Relaxed structures: AuCuHgSiS4

In AuCuHgSiS4, every Si atom was replaced by Ge or Sn. Each began in the structure of AuCuHgSiS4, and the atoms and the lattice relaxed within its symmetry.

AuCuHgSiS4 (I-4), relaxed in LDA (GPAW):
{"group": "I-4", "cell": {"a": 5.488, "c": 10.403}, "sites": [["Au", "2a", 0, 0, 0], ["Cu", "2b", 0, 0, 0.5], ["Hg", "2d", 0, 0.5, 0.75], ["S", "8g", 0.2022, 0.2645, 0.3756], ["Si", "2c", 0, 0.5, 0.25]]}

AuCuHgSiS4 (I-4), relaxed in OFR2 (VASP):
{"group": "I-4", "cell": {"a": 5.568, "c": 10.464}, "sites": [["Au", "2a", 0, 0, 0], ["Cu", "2b", 0, 0, 0.5], ["Hg", "2d", 0, 0.5, 0.75], ["S", "8g", 0.2, 0.267, 0.375], ["Si", "2c", 0, 0.5, 0.25]]}

AuCuHgSiS4 (I-4), relaxed in HISS+SOC (our DFT code):
{"group": "I-4", "cell": {"a": 5.504, "c": 10.742}, "sites": [["Au", "2a", 0, 0, 0], ["Cu", "2b", 0, 0, 0.5], ["Hg", "2d", 0, 0.5, 0.75], ["S", "8g", 0.2043, 0.2694, 0.3703], ["Si", "2c", 0, 0.5, 0.25]]}

AuCuHgGeS4 (I-4), unstable to distortion according to a learned potential, relaxed in PBEsol (our DFT code):
{"group": "I-4", "cell": {"a": 5.584, "c": 10.663}, "sites": [["Au", "2a", 0, 0, 0], ["Cu", "2b", 0, 0, 0.5], ["Ge", "2c", 0, 0.5, 0.25], ["Hg", "2d", 0, 0.5, 0.75], ["S", "8g", 0.2115, 0.2574, 0.38]]}

AuCuHgGeS4 (I-4), unstable to distortion according to a learned potential, relaxed in LDA (GPAW):
{"group": "I-4", "cell": {"a": 5.539, "c": 10.591}, "sites": [["Au", "2a", 0, 0, 0], ["Cu", "2b", 0, 0, 0.5], ["Ge", "2c", 0, 0.5, 0.25], ["Hg", "2d", 0, 0.5, 0.75], ["S", "8g", 0.2113, 0.256, 0.38]]}

AuCuHgGeS4 (I-4), unstable to distortion according to a learned potential, relaxed in OFR2 (VASP):
{"group": "I-4", "cell": {"a": 5.619, "c": 10.644}, "sites": [["Au", "2a", 0, 0, 0], ["Cu", "2b", 0, 0, 0.5], ["Ge", "2c", 0, 0.5, 0.25], ["Hg", "2d", 0, 0.5, 0.75], ["S", "8g", 0.2089, 0.2586, 0.3794]]}

AuCuHgGeS4 (I-4), unstable to distortion according to a learned potential, relaxed in HSE06 (our DFT code):
{"group": "I-4", "cell": {"a": 5.603, "c": 10.905}, "sites": [["Au", "2a", 0, 0, 0], ["Cu", "2b", 0, 0, 0.5], ["Ge", "2c", 0, 0.5, 0.25], ["Hg", "2d", 0, 0.5, 0.75], ["S", "8g", 0.2104, 0.2617, 0.3751]]}

AuCuHgGeS4 (I-4), unstable to distortion according to a learned potential, relaxed in HISS+SOC (our DFT code):
{"group": "I-4", "cell": {"a": 5.555, "c": 10.883}, "sites": [["Au", "2a", 0, 0, 0], ["Cu", "2b", 0, 0, 0.5], ["Ge", "2c", 0, 0.5, 0.25], ["Hg", "2d", 0, 0.5, 0.75], ["S", "8g", 0.212, 0.2622, 0.3739]]}

AuCuHgSnS4 (I-4), unstable to distortion according to a learned potential, relaxed in LDA (GPAW):
{"group": "I-4", "cell": {"a": 5.625, "c": 10.937}, "sites": [["Au", "2a", 0, 0, 0], ["Cu", "2b", 0, 0, 0.5], ["Hg", "2d", 0, 0.5, 0.75], ["S", "8g", 0.2254, 0.2416, 0.3861], ["Sn", "2c", 0, 0.5, 0.25]]}

AuCuHgSnS4 (I-4), unstable to distortion according to a learned potential, relaxed in OFR2 (VASP):
{"group": "I-4", "cell": {"a": 5.709, "c": 11.019}, "sites": [["Au", "2a", 0, 0, 0], ["Cu", "2b", 0, 0, 0.5], ["Hg", "2d", 0, 0.5, 0.75], ["S", "8g", 0.2235, 0.2437, 0.3857], ["Sn", "2c", 0, 0.5, 0.25]]}

AuCuHgSnS4 (I-4), unstable to distortion according to a learned potential, relaxed in HISS+SOC (our DFT code):
{"group": "I-4", "cell": {"a": 5.665, "c": 11.155}, "sites": [["Au", "2a", 0, 0, 0], ["Cu", "2b", 0, 0, 0.5], ["Hg", "2d", 0, 0.5, 0.75], ["S", "8g", 0.2259, 0.248, 0.3796], ["Sn", "2c", 0, 0.5, 0.25]]}

AuCuHgGeS4 (I-4), held on the lattice of AuCuHgSiS4, relaxed in r2SCAN (our DFT code):
{"group": "I-4", "cell": {"a": 5.58, "c": 10.534}, "sites": [["Au", "2a", 0, 0, 0], ["Cu", "2b", 0, 0, 0.5], ["Ge", "2c", 0, 0.5, 0.25], ["Hg", "2d", 0, 0.5, 0.75], ["S", "8g", 0.2083, 0.2586, 0.3785]]}

AuCuHgGeS4 (I-4), held on the lattice of AuCuHgSiS4, relaxed in PBEsol (our DFT code):
{"group": "I-4", "cell": {"a": 5.529, "c": 10.469}, "sites": [["Au", "2a", 0, 0, 0], ["Cu", "2b", 0, 0, 0.5], ["Ge", "2c", 0, 0.5, 0.25], ["Hg", "2d", 0, 0.5, 0.75], ["S", "8g", 0.2115, 0.2566, 0.3803]]}

AuCuHgGeS4 (I-4), held on the lattice of AuCuHgSiS4, relaxed in LDA (GPAW):
{"group": "I-4", "cell": {"a": 5.488, "c": 10.402}, "sites": [["Au", "2a", 0, 0, 0], ["Cu", "2b", 0, 0, 0.5], ["Ge", "2c", 0, 0.5, 0.25], ["Hg", "2d", 0, 0.5, 0.75], ["S", "8g", 0.2113, 0.2553, 0.3802]]}

AuCuHgGeS4 (I-4), held on the lattice of AuCuHgSiS4, relaxed in OFR2 (VASP):
{"group": "I-4", "cell": {"a": 5.567, "c": 10.464}, "sites": [["Au", "2a", 0, 0, 0], ["Cu", "2b", 0, 0, 0.5], ["Ge", "2c", 0, 0.5, 0.25], ["Hg", "2d", 0, 0.5, 0.75], ["S", "8g", 0.2091, 0.2579, 0.3797]]}

AuCuHgGeS4 (I-4), held on the lattice of AuCuHgSiS4, relaxed in HSE06 (our DFT code):
{"group": "I-4", "cell": {"a": 5.553, "c": 10.744}, "sites": [["Au", "2a", 0, 0, 0], ["Cu", "2b", 0, 0, 0.5], ["Ge", "2c", 0, 0.5, 0.25], ["Hg", "2d", 0, 0.5, 0.75], ["S", "8g", 0.2105, 0.2604, 0.3759]]}

AuCuHgGeS4 (I-4), held on the lattice of AuCuHgSiS4, relaxed in HISS+SOC (our DFT code):
{"group": "I-4", "cell": {"a": 5.503, "c": 10.744}, "sites": [["Au", "2a", 0, 0, 0], ["Cu", "2b", 0, 0, 0.5], ["Ge", "2c", 0, 0.5, 0.25], ["Hg", "2d", 0, 0.5, 0.75], ["S", "8g", 0.2119, 0.2611, 0.3746]]}
